Relaxed structures: InAl2AsSb2

One point defect at a time was put into InAl2AsSb2: Sb vacancy (next to 1 Al and 3 In); O interstitial. The perfect cell has 48 atoms. Its lattice was held, and the atoms relaxed.

A neutral Sb vacancy (next to 1 Al and 3 In) in InAl2AsSb2 (P1), 48-atom cell, relaxed in r2SCAN:
47
Lattice="2.5059 8.6667 -7.0929 -2.5059 8.6667 7.0929 8.7833 2.1667 7.0975" pbc="T T T"
As 2.327 8.671 -4.485
Al 1.317 6.477 -3.614
In 4.825 8.775 -3.619
Al 1.415 10.895 -3.613
Sb 1.207 2.171 -0.872
Sb 1.164 6.508 -0.865
Sb 1.221 10.846 -0.89
Sb 5.104 13.053 -0.921
Sb 1.23 15.177 -0.888
Sb 5.089 8.697 -0.782
As 8.793 10.835 -0.718
Al 3.747 6.503 -0.249
Al 7.687 8.661 0.014
Al 3.769 10.891 -0.02
Al 11.174 10.827 0.078
Sb 3.698 2.43 2.641
As -0.008 4.411 2.612
As -0.136 8.668 2.608
Sb 3.737 10.595 2.618
As -0.139 12.999 2.608
Sb 7.693 12.99 2.626
Sb 3.739 15.174 2.634
Sb 7.575 8.504 2.667
In 2.623 5.05 3.345
In 2.422 8.12 3.353
Al -1.165 6.505 3.463
Al -1.144 10.851 3.505
In 2.35 12.893 3.477
In 5.894 6.357 3.605
In 6.351 10.782 3.679
In 6.323 15.141 3.723
Sb 2.583 8.645 6.189
As 6.285 6.495 6.323
As 6.291 10.818 6.346
Sb 2.58 12.97 6.313
As 6.309 15.161 6.379
Al 5.137 8.636 7.047
Al 5.143 4.36 7.064
Al 1.285 6.507 7.101
Al 1.249 10.792 7.102
Al 5.184 12.984 7.08
Al 8.646 6.489 7.194
Al 8.647 10.869 7.192
Al 8.692 15.18 7.171
Sb 5.129 8.649 9.707
Sb 5.142 12.999 9.73
In 3.786 10.819 10.796

A neutral Sb vacancy (next to 1 Al and 3 In) in InAl2AsSb2 (P1), 48-atom cell, relaxed in PBEsol:
47
Lattice="2.4863 8.6475 -7.0626 -2.4859 8.648 7.0633 8.7511 2.1624 7.0806" pbc="T T T"
As 2.297 8.637 -4.459
Al 1.314 6.454 -3.563
Al 1.434 10.884 -3.608
In 4.758 8.678 -3.503
Sb 5.098 13.036 -1.104
Sb 1.196 2.156 -0.86
Sb 1.215 10.819 -0.897
Sb 1.218 15.137 -0.896
Sb 1.17 6.493 -0.84
Sb 4.975 8.553 -0.667
As 8.732 10.793 -0.697
Al 3.788 10.884 -0.094
Al 7.596 8.633 0.026
Al 11.117 10.791 0.091
Al 3.61 6.413 0.301
As 0.051 4.409 2.572
As -0.101 8.653 2.588
Sb 3.764 10.723 2.565
As -0.141 12.972 2.599
Sb 7.679 12.986 2.601
Sb 3.756 15.157 2.594
Sb 3.677 2.32 2.65
Sb 7.529 8.5 2.687
In 2.761 5.051 3.058
In 2.499 8.25 3.243
Al -1.114 6.486 3.437
Al -1.129 10.824 3.501
In 2.323 12.941 3.531
In 5.903 6.368 3.631
In 6.344 10.798 3.68
In 6.311 15.114 3.73
Sb 2.583 8.607 6.105
As 6.241 6.474 6.311
As 6.251 10.809 6.332
Sb 2.509 12.985 6.354
As 6.265 15.125 6.377
Al 5.093 4.336 7.006
Al 1.296 6.462 7.013
Al 5.11 8.626 7.01
Al 8.613 6.488 7.15
Al 1.262 10.737 7.068
Al 5.116 12.955 7.061
Al 8.656 15.14 7.146
Al 8.612 10.835 7.157
Sb 5.143 8.628 9.668
Sb 5.109 12.968 9.713
In 3.779 10.77 10.769

A neutral O interstitial in InAl2AsSb2 (P1), 48-atom cell, relaxed in r2SCAN:
49
Lattice="2.5059 8.6667 -7.0929 -2.5059 8.6667 7.0929 8.7833 2.1667 7.0975" pbc="T T T"
As 2.288 8.664 -4.533
In 4.77 8.71 -3.738
Al 1.337 10.838 -3.605
Al 1.373 6.498 -3.501
Sb 4.967 8.883 -0.983
Sb 1.151 2.14 -0.899
Sb 1.178 10.814 -0.889
Sb 1.222 15.209 -0.882
Sb 1.427 6.501 -0.783
Sb 5.109 13.049 -0.829
As 8.684 10.737 -0.644
Al 11.061 10.836 0.036
Al 3.697 10.947 -0.048
Al 4.511 6.505 0.098
Al 7.275 8.044 0.106
O 6.324 6.507 0.4
Sb 3.816 2.202 2.56
As -0.166 4.337 2.596
Sb 3.804 6.501 2.636
As -0.161 8.66 2.577
Sb 3.84 10.802 2.574
Sb 7.649 12.949 2.598
As -0.202 13 2.56
Sb 3.767 15.176 2.601
Sb 7.673 8.659 2.676
In 2.284 12.963 3.362
In 2.296 4.33 3.478
Al -1.157 6.505 3.495
In 2.299 8.677 3.463
Al -1.161 10.82 3.476
In 6.363 15.169 3.641
In 6.344 6.495 3.855
In 6.35 10.816 3.867
Sb 2.452 12.787 6.114
As 6.479 15.18 6.248
Sb 2.627 8.64 6.252
As 6.33 6.498 6.47
As 6.264 10.897 6.47
Al 5.21 4.286 7.031
Al 5.232 8.709 7.027
Al 1.174 10.71 7.033
Al 1.261 6.526 7.054
Al 8.667 10.746 7.131
Al 8.748 15.179 7.146
Al 8.744 6.558 7.162
Al 4.765 13.643 7.193
Sb 5.156 8.716 9.689
Sb 5.133 12.987 9.741
In 3.816 10.828 10.939

A neutral O interstitial in InAl2AsSb2 (P1), 48-atom cell, relaxed in PBEsol:
49
Lattice="2.4863 8.6475 -7.0626 -2.4859 8.648 7.0633 8.7511 2.1624 7.0806" pbc="T T T"
As 2.261 8.64 -4.511
In 4.742 8.696 -3.733
Al 1.332 10.815 -3.584
Al 1.365 6.483 -3.459
Sb 4.942 8.871 -0.986
Sb 1.119 2.132 -0.893
Sb 1.169 10.781 -0.88
Sb 1.219 15.184 -0.873
Sb 5.094 13.025 -0.826
Sb 1.47 6.495 -0.748
As 8.602 10.661 -0.61
Al 10.989 10.804 0.047
Al 3.679 10.934 -0.043
Al 4.475 6.49 0.082
Al 7.252 8.042 0.1
Al -0.014 12.985 0.052
O 6.299 6.489 0.387
Sb 3.812 2.202 2.554
As -0.166 4.329 2.584
Sb 3.798 6.487 2.628
As -0.163 8.642 2.564
Sb 3.843 10.772 2.573
Sb 7.616 12.913 2.596
As -0.209 12.975 2.554
Sb 3.758 15.14 2.605
Sb 7.641 8.641 2.679
In 2.276 12.925 3.341
In 2.291 8.657 3.445
In 2.288 4.324 3.464
Al -1.145 6.493 3.486
Al -1.155 10.796 3.465
In 6.349 15.136 3.63
In 6.323 6.482 3.853
In 6.334 10.791 3.879
Sb 2.437 12.748 6.086
Sb 2.63 8.624 6.221
As 6.472 15.146 6.229
As 6.309 6.493 6.462
As 6.218 10.934 6.477
Al 5.201 4.268 7.005
Al 1.27 6.517 7.031
Al 5.221 8.715 6.999
Al 1.157 10.673 7.003
Al 8.723 6.561 7.141
Al 8.63 10.713 7.109
Al 4.76 13.59 7.152
Sb 5.14 8.702 9.655
Sb 5.106 12.953 9.711
In 3.812 10.799 10.919
